TiCr6Sn6 (Cmmm)

The starting structure is that of ZrMn6Sn6 (P6/mmm), with Mn replaced by Cr, and Zr replaced by Ti.

VASP relaxed the atoms and the lattice in PBE, with PBE PAW potentials (Ti_pv, Cr_pv, Sn_d), a 520 eV cutoff, Gaussian smearing of 0.1 eV and 6×6×3 k-points along the computed cell's own vectors. The spins are collinear and spin–orbit coupling is left out, so no moment has an orbital part. An atom's moment is the part within a sphere round it, so the atoms' moments needn't add up to the cell's. In a test, such moments on V to Ni lay typically 0.2 to 0.4 μB from measured ordered moments. In a test, a search of spin orders like the one below ended with antiparallel spins for three in four known antiferromagnets, and with parallel ones for seven in eight ferromagnets.

Computing times, on virtual CPUs of a shared Intel Xeon server
Method | k-points | Work | Runs | Total CPU time
PBE (VASP) | 6×6×3 | 1 cell of 13 atoms, relaxed | 9 | 7.1 h
A total includes any relaxation, mostly from another method's geometry, and further runs for band edges, spin states, other properties or references, whose cells and meshes can differ.

The PBE formation energy is against the pure elements, each relaxed by the same method, and has no fitted corrections. In a test on known compounds, such values lay typically 0.05 eV per atom from measured enthalpies, and over 0.18 in one case of ten.

The crystal is orthorhombic (Cmmm). Its 13-atom cell in extended XYZ format, in Å:
13
Lattice="5.5656 0 0 -2.7828 4.5883 0 0 0 9.0906" pbc="T T T"
Ti 0 0 0
Cr -1.391 2.294 2.241
Cr -1.391 2.294 6.85
Cr 1.391 2.294 2.241
Cr 1.391 2.294 6.85
Cr 2.783 0 2.243
Cr 2.783 0 6.847
Sn 0 3.024 0
Sn 0 3.035 4.545
Sn 0 0 2.909
Sn 0 0 6.181
Sn 2.783 1.565 0
Sn 2.783 1.553 4.545

Spin moments in μB, in the same order of atoms:
PBE: 0.00 2.15 −2.15 2.15 −2.15 −2.08 2.08 0.00 0.00 −0.04 0.04 0.00 0.00

Property | Method and value
Net spin moment of the 13-atom cell | PBE gives 0.00 μB
Formation energy | PBE gives 0.165 eV/atom
Volume | PBE gives 17.86 Å³ per atom

In PBE the state given has antiparallel spins that cancel, and no gap or one of under 0.1 eV. Its spins started with sizes of 3 μB on Cr. The crystal was first relaxed from a start with parallel spins, and two other patterns of signs were then tried at that geometry. The lower lay 2 meV per atom of Cr below the first state, so it was relaxed in its turn and is the one given. The first had antiparallel spins that don't cancel, with a net moment of 5.84 μB for this cell. So small a difference leaves the true order open. The relaxation kept the symmetry of the atoms and their starting spins. Any distortions of under 0.02 Å were then averaged out. The crystal started in the space group P6/mmm and ended in Cmmm. That change may belong to this one state at 0 K, and need not be seen in a sample.

As the formation energy is positive, the crystal is unstable against its elements in this method.